Relaxed structures: SbVS4

In SbVS4, the spins of the V atoms were started parallel, alternating in sign from one plane of V to the next, or absent. Indices refer to the conventional cell of the ordered crystal (P-6m2). The atoms, the lattice and the sizes of the moments relaxed in each state.

SbVS4 (P-6m2), spins ferromagnetic, relaxed in PBE+D3(BJ) (GPAW):
{"group": "P-6m2", "cell": {"a": 3.346, "c": 11.93}, "sites": [["S", "2h", "1/3", "2/3", 0.3797], ["S", "2i", "2/3", "1/3", 0.1466], ["Sb", "1c", "1/3", "2/3", 0], ["V", "1f", "2/3", "1/3", 0.5]]}

SbVS4 (P-6m2), spins alternating (0001) planes, relaxed in PBE+D3(BJ) (GPAW):
{"group": "P-6m2", "cell": {"a": 3.349, "c": 11.851}, "sites": [["S", "2h", "1/3", "2/3", 0.3791], ["S", "2i", "2/3", "1/3", 0.1475], ["Sb", "1c", "1/3", "2/3", 0], ["V", "1f", "2/3", "1/3", 0.5]]}

SbVS4 (started in P-6m2), spins alternating (10-10) planes, relaxed in PBE+D3(BJ) (GPAW):
{"group": "Amm2", "cell": {"a": 11.641, "b": 3.353, "c": 5.806}, "sites": [["S", "4c", 0.1502, 0, 0.3331], ["S", "4c", 0.379, 0, 0.6669], ["Sb", "2a", 0, 0, 0.6665], ["V", "2b", 0.5, 0, 0.3334]]}

SbVS4 (P-6m2), no spin, relaxed in PBE+D3(BJ) (GPAW):
{"group": "P-6m2", "cell": {"a": 3.353, "c": 11.629}, "sites": [["S", "2h", "1/3", "2/3", 0.3789], ["S", "2i", "2/3", "1/3", 0.1504], ["Sb", "1c", "1/3", "2/3", 0], ["V", "1f", "2/3", "1/3", 0.5]]}
